Relaxed structures: SiS2

In SiS2, every S atom was replaced by O or Se. Each began in the structure of SiS2, and the atoms and the lattice relaxed within its symmetry.

SiS2 (P-3m1), relaxed in PBEsol+D3(BJ) (GPAW):
{"group": "P-3m1", "cell": {"a": 3.243, "c": 5.532}, "sites": [["S", "2d", "1/3", "2/3", 0.2392], ["Si", "1a", 0, 0, 0]]}

SiS2 (P-3m1), relaxed in HSE06+D3(BJ) (VASP):
{"group": "P-3m1", "cell": {"a": 3.236, "c": 5.648}, "sites": [["S", "2d", "1/3", "2/3", 0.2305], ["Si", "1a", 0, 0, 0]]}

SiS2 (P-3m1), relaxed in optB88-vdW (CP2K):
{"group": "P-3m1", "cell": {"a": 3.313, "c": 5.799}, "sites": [["S", "2d", "1/3", "2/3", 0.2293], ["Si", "1a", 0, 0, 0]]}

SiO2 (P-3m1), relaxed in rVV10 (our DFT code):
{"group": "P-3m1", "cell": {"a": 2.714, "c": 4.556}, "sites": [["O", "2d", "1/3", "2/3", 0.2004], ["Si", "1a", 0, 0, 0]]}

SiO2 (P-3m1), relaxed in HSE06+D3(BJ) (VASP):
{"group": "P-3m1", "cell": {"a": 2.658, "c": 4.463}, "sites": [["O", "2d", "1/3", "2/3", 0.2013], ["Si", "1a", 0, 0, 0]]}

SiO2 (P-3m1), relaxed in optB88-vdW (CP2K):
{"group": "P-3m1", "cell": {"a": 2.698, "c": 4.456}, "sites": [["O", "2d", "1/3", "2/3", 0.204], ["Si", "1a", 0, 0, 0]]}

SiSe2 (P-3m1), relaxed in PBEsol+D3(BJ) (GPAW):
{"group": "P-3m1", "cell": {"a": 3.438, "c": 5.785}, "sites": [["Se", "2d", "1/3", "2/3", 0.2475], ["Si", "1a", 0, 0, 0]]}

SiSe2 (P-3m1), relaxed in optB88-vdW (CP2K):
{"group": "P-3m1", "cell": {"a": 3.54, "c": 6.194}, "sites": [["Se", "2d", "1/3", "2/3", 0.234], ["Si", "1a", 0, 0, 0]]}

SiSe2 (P-3m1), held on the lattice of SiS2, relaxed in r2SCAN+D3(BJ) (our DFT code):
{"group": "P-3m1", "cell": {"a": 3.275, "c": 5.85}, "sites": [["Se", "2d", "1/3", "2/3", 0.2472], ["Si", "1a", 0, 0, 0]]}

SiSe2 (P-3m1), held on the lattice of SiS2, relaxed in rVV10 (our DFT code):
{"group": "P-3m1", "cell": {"a": 3.326, "c": 5.841}, "sites": [["Se", "2d", "1/3", "2/3", 0.2524], ["Si", "1a", 0, 0, 0]]}

SiSe2 (P-3m1), held on the lattice of SiS2, relaxed in HSE06+D3(BJ) (VASP):
{"group": "P-3m1", "cell": {"a": 3.236, "c": 5.649}, "sites": [["Se", "2d", "1/3", "2/3", 0.2543], ["Si", "1a", 0, 0, 0]]}

SiSe2 (P-3m1), held on the lattice of SiS2, relaxed in optB88-vdW (CP2K):
{"group": "P-3m1", "cell": {"a": 3.313, "c": 5.801}, "sites": [["Se", "2d", "1/3", "2/3", 0.2526], ["Si", "1a", 0, 0, 0]]}
